Sb3Al3P5As (Pmm2)

Sb3Al3P5As was modelled from Ga3Al3P5As (Pmm2; itself made from GaAlP2 by substitution) by replacing Ga by Sb.

Structure relaxed by PBE in the program VASP. Relaxed separately: the machine-learned potential MACE-MPA-0.

Computing times, on virtual CPUs of a shared server
Method | k-points | One run
PBE (VASP) | 8×3×6 | 2.9 min on 2 CPUs
r2SCAN (VASP) | 8×3×6 | 7.1 min on 2 CPUs
MACE-MPA-0 | n/a | under 1 s on 1 CPU
One run is the wall time to compute the 12-atom cell from scratch, at fixed geometry with those k-points, plus any analysis of its bands, orbitals and charges, which differs between methods.

A machine-learned potential finds that this structure, once disturbed, distorts and gains at least 118 meV per atom. The density of states is a broadened average over interpolated bands, and can be 20% or more from the value at the Fermi level itself. The formation energy's elemental references include orthorhombic P.

Property | PBE | MACE-MPA-0
Formation energy (eV/atom) | −0.010 | −0.083
Volume per atom (Å³) | 24.97 | 25.02
Density of states within 0.4 eV of E_F (states/eV per atom) | 0.37 | n/a

It has no band gap in PBE.

At 0 K, MACE-MPA-0 finds almost no stiffness against one strain.

The crystal is orthorhombic (Pmm2). Its primitive cell in POSCAR format:
Sb3Al3P5As
1.0
3.9531 0 0
0 11.9461 0
0 0 6.3454
Al P Sb As
3 5 3 1
Direct
0.5 0.1635 0.5413
0.5 0.5 0.4125
0.5 0.8365 0.5413
0 0.1802 0.3411
0 0.5 0.1908
0.5 0.3521 0.6712
0 0.8198 0.3411
0.5 0.6479 0.6712
0 0 0.1057
0 0.3207 0.9448
0 0.6793 0.9448
0.5 0 0.7939